Relaxed structures: Xe

The crystal structure of Xe at 4 GPa was changed from fcc to hcp, C2/m or bcc. The composition was held, and the atoms and the lattice relaxed at 4 GPa within each structure's symmetry.

Xe (Fm-3m), at 4 GPa, relaxed in optB88-vdW (VASP):
{"group": "Fm-3m", "cell": {"a": 5.505}, "sites": [["Xe", "4a", 0, 0, 0]]}

Xe (P63/mmc), at 4 GPa, relaxed in optB88-vdW (VASP):
{"group": "P6_3/mmc", "cell": {"a": 3.892, "c": 6.357}, "sites": [["Xe", "2c", "1/3", "2/3", 0.25]]}

Xe (P63/mmc), at 4 GPa, relaxed in r2SCAN+rVV10 (VASP):
{"group": "P6_3/mmc", "cell": {"a": 3.886, "c": 6.349}, "sites": [["Xe", "2c", "1/3", "2/3", 0.25]]}

Xe (R-3m), at 4 GPa, relaxed in HSE06+D3 (VASP):
{"group": "R-3m", "cell": {"a": 3.932, "c": 28.896}, "sites": [["Xe", "3a", 0, 0, 0], ["Xe", "6c", 0, 0, 0.2222]]}

Xe (R-3m), at 4 GPa, relaxed in rVV10 (Quantum ESPRESSO):
{"group": "R-3m", "cell": {"a": 3.879, "c": 28.511}, "sites": [["Xe", "3a", 0, 0, 0], ["Xe", "6c", 0, 0, 0.2222]]}

Xe (R-3m), at 4 GPa, relaxed in r2SCAN+D3(BJ) (our DFT code):
{"group": "R-3m", "cell": {"a": 3.904, "c": 28.702}, "sites": [["Xe", "3a", 0, 0, 0], ["Xe", "6c", 0, 0, 0.2222]]}

Xe (R-3m), at 4 GPa, relaxed in optB88-vdW (VASP):
{"group": "R-3m", "cell": {"a": 3.892, "c": 28.605}, "sites": [["Xe", "3a", 0, 0, 0], ["Xe", "6c", 0, 0, 0.2222]]}

Xe (R-3m), at 4 GPa, relaxed in r2SCAN+rVV10 (VASP):
{"group": "R-3m", "cell": {"a": 3.886, "c": 28.568}, "sites": [["Xe", "3a", 0, 0, 0], ["Xe", "6c", 0, 0, 0.2222]]}

Xe (Im-3m), at 4 GPa, relaxed in HSE06+D3 (VASP):
{"group": "Im-3m", "cell": {"a": 4.434}, "sites": [["Xe", "2a", 0, 0, 0]]}

Xe (Im-3m), at 4 GPa, relaxed in rVV10 (Quantum ESPRESSO):
{"group": "Im-3m", "cell": {"a": 4.37}, "sites": [["Xe", "2a", 0, 0, 0]]}

Xe (Im-3m), at 4 GPa, relaxed in r2SCAN+D3(BJ) (our DFT code):
{"group": "Im-3m", "cell": {"a": 4.401}, "sites": [["Xe", "2a", 0, 0, 0]]}

Xe (Im-3m), at 4 GPa, relaxed in optB88-vdW (VASP):
{"group": "Im-3m", "cell": {"a": 4.386}, "sites": [["Xe", "2a", 0, 0, 0]]}

Xe (Im-3m), at 4 GPa, relaxed in r2SCAN+rVV10 (VASP):
{"group": "Im-3m", "cell": {"a": 4.38}, "sites": [["Xe", "2a", 0, 0, 0]]}
